Orthorhombic TmRe2Fe10 from first principles

The starting structure is Materials Project mp-1216766.

Method
VASP relaxed the atoms and the lattice in PBE, with PBE PAW potentials (Fe_pv, Tm_3, Re), a 520 eV cutoff, Gaussian smearing of 0.1 eV and 6×6×6 k-points along the computed cell's own vectors. The spins are collinear and spin–orbit coupling is left out, so no moment has an orbital part. An atom's moment is the part within a sphere round it, so the atoms' moments needn't add up to the cell's. In a test, such moments on V to Ni lay typically 0.2 to 0.4 μB from measured ordered moments. In a test, a search of spin orders like the one below ended with antiparallel spins for three in four known antiferromagnets, and with parallel ones for seven in eight ferromagnets.

Computing times, on virtual CPUs of a shared Intel Xeon server
Method | k-points | Work | Runs | Total CPU time
PBE (VASP) | 6×6×6 | 1 cell of 13 atoms, relaxed | 7 | 31 h
A total includes any relaxation, mostly from another method's geometry, and further runs for band edges, spin states, other properties or references, whose cells and meshes can differ.

The 4f electrons of Tm are frozen in the core, as in Tm³⁺, so no computed moment includes theirs. By Hund's rules the free ion has 7 μB, from spin and orbit together, and a crystal's field can lower that. The PBE formation energy is against the pure elements, each relaxed by the same method, and has no fitted corrections. In a test on known compounds, such values lay typically 0.05 eV per atom from measured enthalpies, and over 0.18 in one case of ten. It doesn't show whether the crystal is stable against other compounds.

Structure
The crystal is orthorhombic (Immm). Its 13-atom cell in fractional coordinates:
a, b, c = 6.446, 6.446, 6.446 Å; α, β, γ = 137.38°, 98.52°, 96.66°
Fe 0.2162 0.5 0.7162
Fe 0.7838 0.5 0.2838
Fe 0.2296 0.7296 0.5
Fe 0.7704 0.2704 0.5
Fe 0 0 0.5
Fe 0 0.5 0
Fe 0.5 0.5 0.5
Fe 0.5 0 0
Fe 0.6424 0 0.6424
Fe 0.3576 0 0.3576
Tm 0 0 0
Re 0.6418 0.6418 0
Re 0.3582 0.3582 0

Spin moments in μB, without the 4f electrons of Tm, in the same order of atoms:
PBE: 2.19 2.19 1.83 1.83 1.72 1.72 1.72 1.72 2.48 2.48 −0.31 −0.31 −0.31

Results
Net spin moment of the 13-atom cell, without the 4f electrons of Tm: PBE gives 18.81 μB
Formation energy: PBE gives −0.049 eV/atom
Volume: PBE gives 13.00 Å³ per atom

In PBE the state given has parallel spins, and no gap or one of under 0.1 eV. Its spins started with sizes of 3 μB on Fe. The crystal was first relaxed from a start with parallel spins, and one other pattern of signs was then tried at that geometry. The first state is the one given. The other had antiparallel spins that don't cancel, with a net moment of 14.56 μB for this cell, and lay 26 meV per atom of Fe above it. An order that wasn't tried may lie lower. The relaxation kept the symmetry of the atoms and their starting spins. Any distortions of under 0.02 Å were then averaged out.